Relaxed structures: Nb3S4

The amount of Fe in Nb3S4 was varied, by putting it in place of one Nb atom in cells of 28 and 14 atoms. In each cell the atoms and the lattice relaxed.

Fe substituting for Nb in Nb3S4 (P63/m), 8.33% Fe, spin-polarized, relaxed in r2SCAN:
28
Lattice="0 0 -6.7958 9.6232 0.0075 0 -4.8182 -8.3492 0" pbc="T T T"
S 1.754 -7.835 -5.946
Nb -0.681 -7.398 -5.946
S -2.867 -5.928 -5.946
Nb 1.919 -5.193 -5.946
Nb -1.234 -4.05 -5.946
S 1.132 -2.847 -5.946
S 4.808 -2.809 -5.946
Nb 6.067 -4.286 -4.251
S 7.689 -2.397 -4.26
Nb 5.496 -0.953 -4.309
S 3.09 -0.464 -4.25
S -0.014 -5.567 -4.239
S 3.682 -5.455 -4.247
Nb 2.872 -3.108 -4.215
S 1.635 -7.86 -2.548
Fe -0.684 -7.616 -2.548
S -2.855 -5.921 -2.548
Nb 1.922 -5.198 -2.548
Nb -1.257 -4.035 -2.548
S 1.093 -2.865 -2.548
S 4.821 -2.767 -2.548
S -0.014 -5.567 -0.858
Nb 2.872 -3.108 -0.882
S 3.682 -5.455 -0.85
Nb 6.067 -4.286 -0.846
S 7.689 -2.397 -0.837
Nb 5.496 -0.953 -0.788
S 3.09 -0.464 -0.846

Fe substituting for Nb in Nb3S4 (P63/m), 8.33% Fe, spin-polarized, relaxed in PBEsol:
28
Lattice="0 0 -6.6558 9.547 -0.0166 0 -4.7592 -8.246 0" pbc="T T T"
S 1.755 -7.753 -5.824
Nb -0.668 -7.293 -5.824
S -2.821 -5.874 -5.824
Nb 1.881 -5.167 -5.824
Nb -1.185 -4.015 -5.824
S 1.122 -2.823 -5.824
S 4.769 -2.778 -5.824
S 3.668 -5.389 -4.164
Nb 6.002 -4.252 -4.166
S 7.621 -2.383 -4.172
Nb 5.463 -0.975 -4.181
S -0.013 -5.527 -4.128
Nb 2.882 -3.043 -4.115
S 3.07 -0.464 -4.132
S 1.654 -7.744 -2.496
Fe -0.614 -7.549 -2.496
S -2.802 -5.866 -2.496
Nb 1.894 -5.161 -2.496
Nb -1.211 -3.991 -2.496
S 1.075 -2.837 -2.496
S 4.794 -2.759 -2.496
S -0.013 -5.527 -0.864
Nb 2.882 -3.043 -0.877
S 3.07 -0.464 -0.86
S 3.668 -5.389 -0.828
Nb 6.002 -4.252 -0.826
S 7.621 -2.383 -0.819
Nb 5.463 -0.975 -0.811

Fe substituting for Nb in Nb3S4 (P63/m), 16.7% Fe, spin-polarized, relaxed in r2SCAN:
14
Lattice="0 0 -3.4073 9.5952 -0.0002 0 -4.7973 -8.3126 0" pbc="T T T"
S 1.672 -7.814 -2.555
Fe -0.638 -7.522 -2.555
S -2.858 -5.897 -2.555
Nb 1.898 -5.157 -2.555
Nb -1.237 -4.027 -2.555
S 1.117 -2.814 -2.555
S 4.802 -2.791 -2.555
S -0.026 -5.561 -0.852
S 3.648 -5.441 -0.852
Nb 6.032 -4.28 -0.852
Nb 2.873 -3.086 -0.852
S 7.681 -2.395 -0.852
Nb 5.49 -0.966 -0.852
S 3.131 -0.438 -0.852

Fe substituting for Nb in Nb3S4 (P63/m), 16.7% Fe, spin-polarized, relaxed in PBEsol:
14
Lattice="0 0 -3.3337 9.5186 -0.0002 0 -4.759 -8.1862 0" pbc="T T T"
S 1.643 -7.67 -2.5
Fe -0.618 -7.42 -2.5
S -2.799 -5.846 -2.5
Nb 1.859 -5.095 -2.5
Nb -1.195 -3.98 -2.5
S 1.091 -2.757 -2.5
S 4.763 -2.747 -2.5
S -0.031 -5.512 -0.833
S 3.629 -5.347 -0.833
Nb 5.964 -4.225 -0.833
Nb 2.874 -2.994 -0.833
S 7.6 -2.352 -0.833
Nb 5.438 -0.959 -0.833
S 3.099 -0.402 -0.833
